Tetragonal KScTe4 from first principles

KScTe4 was built from KGdTe4 (P4/nbm) by replacing Gd by Sc.

How was it computed?
PBEsol: plane-wave DFT (VASP), gave the structure
PET-OMat-S: machine-learned potential, relaxed for itself
r2SCAN: meta-GGA DFT (our DFT code), relaxed for itself
MGGAC: meta-GGA DFT (VASP), at the PBEsol geometry

Computing times, on virtual CPUs of a shared AMD EPYC server
Method | k-points | One run
PBEsol (VASP) | 4×4×3 | not given
r2SCAN (our DFT code) | 4×4×3 | 30 s on 1 CPU
MGGAC (VASP) | 4×4×3 | not given
HSE06 (our DFT code) | 3×3×2 | 63 s on 2 CPUs
PET-OMat-S | n/a | under 1 s on 1 CPU
One run is the wall time to compute the 12-atom cell from scratch, at fixed geometry with those k-points, plus any analysis of its bands, orbitals and charges, which differs between methods.

Spin-orbit coupling is left out of the properties listed below, though the crystal holds Te. MGGAC is a meta-GGA whose exchange comes from a model hole and depends on the kinetic energy density alone. The density of states is a broadened average over interpolated bands, and can be 20% or more from the value at the Fermi level itself.

What does the calculation predict?
Property | Method and value
Band gap (eV) | PBEsol gives 0.00, r2SCAN gives 0.14, MGGAC gives 0.32
Formation energy (eV/atom) | PBEsol gives −0.833, PET-OMat-S gives −0.833, r2SCAN gives −0.964
Volume per atom (Å³) | PBEsol gives 31.12, PET-OMat-S gives 32.91, r2SCAN gives 32.48
Bulk modulus (GPa) | PET-OMat-S gives 28, r2SCAN gives 31
Density of states within 0.4 eV of E_F (states/eV per atom) | PBEsol gives 0.29
Shear modulus (GPa) | PET-OMat-S gives 16, r2SCAN gives 18
Debye temperature from elasticity (K) | PET-OMat-S gives 186, r2SCAN gives 197
Highest phonon at Γ (cm⁻¹) | PET-OMat-S gives 193, r2SCAN gives 211

It has no band gap in PBEsol, and the states at the Fermi level are mainly Te p and Sc d.

What is known of its stability?
At 0 K, PBEsol in our DFT code finds no imaginary vibration at the zone centre.

Where are the atoms?
The crystal is tetragonal, P4/nbm (No. 125, origin choice 1), with a = 6.577 Å, c = 8.633 Å. Its sites are K 2a (0, 0, 0); Te 8m (0.348, 0.152, 0.301); Sc 2b (0, 0, 1/2).